Crystal record: Ti2Co21B6 (Fm-3m)

The starting structure is Materials Project mp-1193707.

Method
VASP relaxed the atoms and the lattice in PBE, with PBE PAW potentials (B, Ti_pv, Co), a 520 eV cutoff, Gaussian smearing of 0.1 eV and 5×5×5 k-points along the computed cell's own vectors. The spins are collinear and spin–orbit coupling is left out, so no moment has an orbital part. An atom's moment is the part within a sphere round it, so the atoms' moments needn't add up to the cell's. In a test, such moments on V to Ni lay typically 0.2 to 0.4 μB from measured ordered moments.

Computing times, on virtual CPUs of a shared server
Method | k-points | Work | Runs | Total CPU time
PBE (VASP) | 5×5×5 | 1 cell of 29 atoms, relaxed | 2 | 56 min
A total includes any relaxation, mostly from another method's geometry, and further runs for band edges, spin states, other properties or references, whose cells and meshes can differ.

The PBE formation energy is against the pure elements, each relaxed by the same method, and has no fitted corrections. In a test on known compounds, such values lay typically 0.05 eV per atom from measured enthalpies, and over 0.18 in one case of ten. It doesn't show whether the crystal is stable against other compounds.

Structure
The crystal is cubic (Fm-3m). Its 29-atom cell in extended XYZ format, in Å:
29
Lattice="0 5.2237 5.2237 5.2237 0 5.2237 5.2237 5.2237 0" pbc="T T T"
B 5.224 5.224 7.58
B 5.224 2.868 5.224
B 2.868 5.224 5.224
B 5.224 5.224 2.868
B 5.224 7.58 5.224
B 7.58 5.224 5.224
Ti 7.835 7.835 7.835
Ti 2.612 2.612 2.612
Co 0 0 0
Co 3.996 3.996 6.451
Co 3.996 6.451 3.996
Co 6.451 3.996 3.996
Co 6.451 6.451 6.451
Co 6.451 6.451 3.996
Co 6.451 3.996 6.451
Co 3.996 6.451 6.451
Co 3.996 3.996 3.996
Co 1.767 1.767 0
Co 1.767 5.224 3.457
Co 5.224 1.767 3.457
Co 1.767 3.457 5.224
Co 1.767 0 1.767
Co 5.224 3.457 1.767
Co 3.457 1.767 5.224
Co 3.457 5.224 1.767
Co 0 1.767 1.767
Co 3.457 3.457 0
Co 3.457 0 3.457
Co 0 3.457 3.457

Spin moments in μB, in the same order of atoms:
PBE: −0.07 −0.07 −0.07 −0.07 −0.07 −0.07 −0.37 −0.37 1.60 0.61 0.61 0.61 0.61 0.61 0.61 0.61 0.61 1.21 1.21 1.21 1.21 1.21 1.21 1.21 1.21 1.21 1.21 1.21 1.21

Results
Property | Method and value
Net spin moment of the 29-atom cell | PBE gives 19.36 μB
Formation energy | PBE gives −0.297 eV/atom
Volume | PBE gives 9.83 Å³ per atom

In PBE the state given has antiparallel spins that don't cancel, and no gap or one of under 0.1 eV. Its spins started with sizes of 2.5 μB on Co. The crystal was relaxed from a start with parallel spins. No other order was tried, so the true one is left open. The relaxation kept the symmetry of the atoms and their starting spins. Any distortions of under 0.02 Å were then averaged out.